Relaxed structures: MgBe2N2

A uniaxial stress strained MgBe2N2 along [0001]. Positive strain is tensile. The atoms and the rest of the lattice relaxed, so that the only stress is the imposed one.

MgBe2N2 (P-3m1), relaxed in PBEsol (GPAW):
{"group": "P-3m1", "cell": {"a": 2.949, "c": 5.081}, "sites": [["Be", "2d", "1/3", "2/3", 0.629], ["Mg", "1a", 0, 0, 0], ["N", "2d", "1/3", "2/3", 0.2764]]}

MgBe2N2 (P-3m1), relaxed in TPSS (VASP):
{"group": "P-3m1", "cell": {"a": 2.956, "c": 5.101}, "sites": [["Be", "2d", "1/3", "2/3", 0.629], ["Mg", "1a", 0, 0, 0], ["N", "2d", "1/3", "2/3", 0.277]]}

MgBe2N2 (P-3m1), -1% uniaxial strain along [0001], relaxed in PBEsol (GPAW):
{"group": "P-3m1", "cell": {"a": 2.953, "c": 5.03}, "sites": [["Be", "2d", "1/3", "2/3", 0.6288], ["Mg", "1a", 0, 0, 0], ["N", "2d", "1/3", "2/3", 0.2758]]}

MgBe2N2 (P-3m1), -1% uniaxial strain along [0001], relaxed in TPSS (VASP):
{"group": "P-3m1", "cell": {"a": 2.959, "c": 5.05}, "sites": [["Be", "2d", "1/3", "2/3", 0.6287], ["Mg", "1a", 0, 0, 0], ["N", "2d", "1/3", "2/3", 0.2765]]}

MgBe2N2 (P-3m1), -0.5% uniaxial strain along [0001], relaxed in PBEsol (GPAW):
{"group": "P-3m1", "cell": {"a": 2.951, "c": 5.055}, "sites": [["Be", "2d", "1/3", "2/3", 0.6289], ["Mg", "1a", 0, 0, 0], ["N", "2d", "1/3", "2/3", 0.2761]]}

MgBe2N2 (P-3m1), -0.5% uniaxial strain along [0001], relaxed in TPSS (VASP):
{"group": "P-3m1", "cell": {"a": 2.958, "c": 5.076}, "sites": [["Be", "2d", "1/3", "2/3", 0.6288], ["Mg", "1a", 0, 0, 0], ["N", "2d", "1/3", "2/3", 0.2768]]}

MgBe2N2 (P-3m1), +0.5% uniaxial strain along [0001], relaxed in PBEsol (GPAW):
{"group": "P-3m1", "cell": {"a": 2.947, "c": 5.106}, "sites": [["Be", "2d", "1/3", "2/3", 0.6291], ["Mg", "1a", 0, 0, 0], ["N", "2d", "1/3", "2/3", 0.2767]]}

MgBe2N2 (P-3m1), +0.5% uniaxial strain along [0001], relaxed in TPSS (VASP):
{"group": "P-3m1", "cell": {"a": 2.954, "c": 5.127}, "sites": [["Be", "2d", "1/3", "2/3", 0.6292], ["Mg", "1a", 0, 0, 0], ["N", "2d", "1/3", "2/3", 0.2773]]}

MgBe2N2 (P-3m1), +1% uniaxial strain along [0001], relaxed in PBEsol (GPAW):
{"group": "P-3m1", "cell": {"a": 2.945, "c": 5.131}, "sites": [["Be", "2d", "1/3", "2/3", 0.6293], ["Mg", "1a", 0, 0, 0], ["N", "2d", "1/3", "2/3", 0.277]]}

MgBe2N2 (P-3m1), +1% uniaxial strain along [0001], relaxed in TPSS (VASP):
{"group": "P-3m1", "cell": {"a": 2.952, "c": 5.152}, "sites": [["Be", "2d", "1/3", "2/3", 0.6294], ["Mg", "1a", 0, 0, 0], ["N", "2d", "1/3", "2/3", 0.2776]]}

MgBe2N2 (P-3m1), +1% uniaxial strain along [0001], other dimensions held, relaxed in PBEsol (GPAW):
{"group": "P-3m1", "cell": {"a": 2.949, "c": 5.131}, "sites": [["Be", "2d", "1/3", "2/3", 0.6292], ["Mg", "1a", 0, 0, 0], ["N", "2d", "1/3", "2/3", 0.277]]}

MgBe2N2 (P-3m1), +1% uniaxial strain along [0001], other dimensions held, relaxed in TPSS (VASP):
{"group": "P-3m1", "cell": {"a": 2.956, "c": 5.152}, "sites": [["Be", "2d", "1/3", "2/3", 0.6293], ["Mg", "1a", 0, 0, 0], ["N", "2d", "1/3", "2/3", 0.2776]]}
